Relaxed structures: BiAl3O6

In BiAl3O6, every Al atom was replaced by Sc or In. Each began in the structure of BiAl3O6, and the atoms and the lattice relaxed within its symmetry.

BiSc3O6 (R3), relaxed in PBE (GPAW):
{"group": "R3", "cell": {"a": 5.541, "c": 14.548}, "sites": [["Bi", "3a", 0, 0, 0.8667], ["O", "9b", 0.0101, 0.3142, 0.7459], ["O", "9b", 0.0285, 0.6124, 0.9165], ["Sc", "3a", 0, 0, 0.1436], ["Sc", "3a", 0, 0, 0.354], ["Sc", "3a", 0, 0, 0.6485]]}
